Relaxed structures: BiTeCl

Biaxial strain was applied to BiTeCl in the (0001) plane. Positive strain is tensile. Indices refer to the conventional cell of the ordered crystal (P63mc). The atoms and the rest of the lattice relaxed, so that the only stress is the imposed one.

BiTeCl (P63mc), -0.8% biaxial strain in the (0001) plane, relaxed in PBE+D3(BJ) (VASP):
{"group": "P6_3mc", "cell": {"a": 4.208, "c": 12.575}, "sites": [["Bi", "2b", "1/3", "2/3", 0.8624], ["Cl", "2a", 0, 0, 0.4987], ["Te", "2b", "1/3", "2/3", 0.2208]]}

BiTeCl (P63mc), -0.8% biaxial strain in the (0001) plane, relaxed in r2SCAN+D3(BJ) (GPAW):
{"group": "P6_3mc", "cell": {"a": 4.221, "c": 12.688}, "sites": [["Bi", "2b", "1/3", "2/3", 0.8622], ["Cl", "2a", 0, 0, 0.4959], ["Te", "2b", "1/3", "2/3", 0.2238]]}

BiTeCl (P63mc), +0.8% biaxial strain in the (0001) plane, relaxed in PBE+D3(BJ) (VASP):
{"group": "P6_3mc", "cell": {"a": 4.276, "c": 12.351}, "sites": [["Bi", "2b", "1/3", "2/3", 0.8628], ["Cl", "2a", 0, 0, 0.4979], ["Te", "2b", "1/3", "2/3", 0.2212]]}

BiTeCl (P63mc), +0.8% biaxial strain in the (0001) plane, relaxed in r2SCAN+D3(BJ) (GPAW):
{"group": "P6_3mc", "cell": {"a": 4.289, "c": 12.462}, "sites": [["Bi", "2b", "1/3", "2/3", 0.8626], ["Cl", "2a", 0, 0, 0.495], ["Te", "2b", "1/3", "2/3", 0.2243]]}

BiTeCl (P63mc), +1.6% biaxial strain in the (0001) plane, relaxed in PBE+D3(BJ) (VASP):
{"group": "P6_3mc", "cell": {"a": 4.31, "c": 12.226}, "sites": [["Bi", "2b", "1/3", "2/3", 0.863], ["Cl", "2a", 0, 0, 0.4976], ["Te", "2b", "1/3", "2/3", 0.2213]]}

BiTeCl (P63mc), +1.6% biaxial strain in the (0001) plane, relaxed in r2SCAN+D3(BJ) (GPAW):
{"group": "P6_3mc", "cell": {"a": 4.323, "c": 12.34}, "sites": [["Bi", "2b", "1/3", "2/3", 0.8628], ["Cl", "2a", 0, 0, 0.4947], ["Te", "2b", "1/3", "2/3", 0.2244]]}

BiTeCl (P63mc), +1.6% biaxial strain in the (0001) plane, other dimensions held, relaxed in PBE+D3(BJ) (VASP):
{"group": "P6_3mc", "cell": {"a": 4.31, "c": 12.491}, "sites": [["Bi", "2b", "1/3", "2/3", 0.863], ["Cl", "2a", 0, 0, 0.4952], ["Te", "2b", "1/3", "2/3", 0.2237]]}

BiTeCl (P63mc), +1.6% biaxial strain in the (0001) plane, other dimensions held, relaxed in r2SCAN+D3(BJ) (GPAW):
{"group": "P6_3mc", "cell": {"a": 4.323, "c": 12.579}, "sites": [["Bi", "2b", "1/3", "2/3", 0.8628], ["Cl", "2a", 0, 0, 0.4927], ["Te", "2b", "1/3", "2/3", 0.2265]]}
